Relaxed structures: KTaO3

In KTaO3, one Ta atom in 8 was replaced by Ag or Bi. All runs used one cell of 40 atoms, in which the atoms and the lattice relaxed.

Ag substituting for Ta in KTaO3 (Pm-3m), 1 in 8, spin-polarized, relaxed in r2SCAN:
{"group": "Pm-3m", "cell": {"a": 7.992}, "sites": [["Ag", "1a", 0, 0, 0], ["K", "8g", 0.2472, 0.2472, 0.2472], ["O", "6e", 0, 0, 0.2573], ["O", "6f", 0.2503, 0.5, 0.5], ["O", "12h", 0, 0.2511, 0.5], ["Ta", "1b", 0.5, 0.5, 0.5], ["Ta", "3c", 0, 0.5, 0.5], ["Ta", "3d", 0, 0, 0.5]]}

Ag substituting for Ta in KTaO3 (Pm-3m), 1 in 8, spin-polarized, relaxed in PBEsol:
{"group": "Pm-3m", "cell": {"a": 7.987}, "sites": [["Ag", "1a", 0, 0, 0], ["K", "8g", 0.247, 0.247, 0.247], ["O", "6e", 0, 0, 0.2583], ["O", "6f", 0.2503, 0.5, 0.5], ["O", "12h", 0, 0.2514, 0.5], ["Ta", "1b", 0.5, 0.5, 0.5], ["Ta", "3c", 0, 0.5, 0.5], ["Ta", "3d", 0, 0, 0.5]]}

Ag substituting for Ta in KTaO3 (Pm-3m), 1 in 8, spin-polarized, relaxed in r2SCAN+D3(BJ)-ATM (doubtful):
{"group": "Pm-3m", "cell": {"a": 7.974}, "sites": [["Ag", "1a", 0, 0, 0], ["K", "8g", 0.2472, 0.2472, 0.2472], ["O", "6e", 0, 0, 0.2566], ["O", "6f", 0.2503, 0.5, 0.5], ["O", "12h", 0, 0.251, 0.5], ["Ta", "1b", 0.5, 0.5, 0.5], ["Ta", "3c", 0, 0.5, 0.5], ["Ta", "3d", 0, 0, 0.5]]}

Bi substituting for Ta in KTaO3 (Pm-3m), 1 in 8, relaxed in r2SCAN:
{"group": "Pm-3m", "cell": {"a": 8.018}, "sites": [["Bi", "1a", 0, 0, 0], ["K", "8g", 0.2517, 0.2517, 0.2517], ["O", "6e", 0, 0, 0.257], ["O", "6f", 0.2503, 0.5, 0.5], ["O", "12h", 0, 0.2505, 0.5], ["Ta", "1b", 0.5, 0.5, 0.5], ["Ta", "3c", 0, 0.5, 0.5], ["Ta", "3d", 0, 0, 0.5]]}

Bi substituting for Ta in KTaO3 (Pm-3m), 1 in 8, relaxed in PBEsol:
{"group": "Pm-3m", "cell": {"a": 8.011}, "sites": [["Bi", "1a", 0, 0, 0], ["K", "8g", 0.2521, 0.2521, 0.2521], ["O", "6e", 0, 0, 0.2574], ["O", "6f", 0.2503, 0.5, 0.5], ["O", "12h", 0, 0.2506, 0.5], ["Ta", "1b", 0.5, 0.5, 0.5], ["Ta", "3c", 0, 0.5, 0.5], ["Ta", "3d", 0, 0, 0.5]]}

Bi substituting for Ta in KTaO3 (Pm-3m), 1 in 8, relaxed in r2SCAN+D3(BJ)-ATM:
{"group": "Pm-3m", "cell": {"a": 8.004}, "sites": [["Bi", "1a", 0, 0, 0], ["K", "8g", 0.2517, 0.2517, 0.2517], ["O", "6e", 0, 0, 0.2569], ["O", "6f", 0.2503, 0.5, 0.5], ["O", "12h", 0, 0.2505, 0.5], ["Ta", "1b", 0.5, 0.5, 0.5], ["Ta", "3c", 0, 0.5, 0.5], ["Ta", "3d", 0, 0, 0.5]]}
